Relaxed structures: Ag2In5

Films of Ag2In5 with (100) faces were cut to different thicknesses. Each has the bulk's composition, and bare surfaces. Indices refer to the conventional cell of the ordered crystal (C2/m). On the cubic axes of the simpler crystal in which Ag and In aren't told apart, (100) is of the type {310}. The in-plane lattice was held at the bulk's, and all atoms relaxed.

The (100) surface of Ag2In5 (C2/m), 5.0 Å film, relaxed in PBEsol:
7
Lattice="4.3427 0 0 0 7.205 0 0 0 17.3369" pbc="T T F"
In 2.171 5.637 6.65
In 0 3.205 7.232
Ag 2.171 1.196 8.101
In 0 6.138 8.668
Ag 2.171 3.874 9.236
In 0 1.865 10.105
In 2.171 6.638 10.687

The (100) surface of Ag2In5 (C2/m), 5.0 Å film, relaxed in r2SCAN:
7
Lattice="4.43 0 0 0 7.1972 0 0 0 17.3369" pbc="T T F"
In 2.215 5.638 6.669
In 0 3.243 7.246
Ag 2.215 1.206 8.079
In 0 6.131 8.668
Ag 2.215 3.859 9.258
In 0 1.822 10.091
In 2.215 6.624 10.668

The (100) surface of Ag2In5 (C2/m), 10.0 Å film, relaxed in PBEsol (doubtful: the cells may differ in a second way, such as a distortion that only some of them made, so their differences needn't come from the stated change):
14
Lattice="4.3427 0 0 0 7.205 0 0 0 22.3521" pbc="T T F"
In 0 1.428 6.681
In 2.171 3.514 7.264
Ag 2.171 0.499 8.181
In 0 5.611 8.306
In 0 1.835 9.829
Ag 2.171 3.706 10.083
In 2.171 6.572 10.697
In 0 4.637 11.655
Ag 0 0.297 12.27
In 2.171 2.169 12.523
In 2.171 5.597 14.046
Ag 0 3.504 14.171
In 0 0.489 15.088
In 2.171 2.575 15.672

The (100) surface of Ag2In5 (C2/m), 10.0 Å film, relaxed in r2SCAN (doubtful: the cells may differ in a second way, such as a distortion that only some of them made, so their differences needn't come from the stated change):
14
Lattice="4.43 0 0 0 7.1972 0 0 0 22.3521" pbc="T T F"
In 0 1.444 6.682
In 2.215 3.543 7.198
Ag 2.215 0.594 8.225
In 0 5.658 8.197
In 0 1.854 9.847
Ag 2.215 3.701 10.054
In 2.215 6.555 10.718
In 0 4.641 11.634
Ag 0 0.297 12.298
In 2.215 2.144 12.505
Ag 0 3.405 14.128
In 2.215 5.538 14.155
In 0 0.456 15.155
In 2.215 2.554 15.67
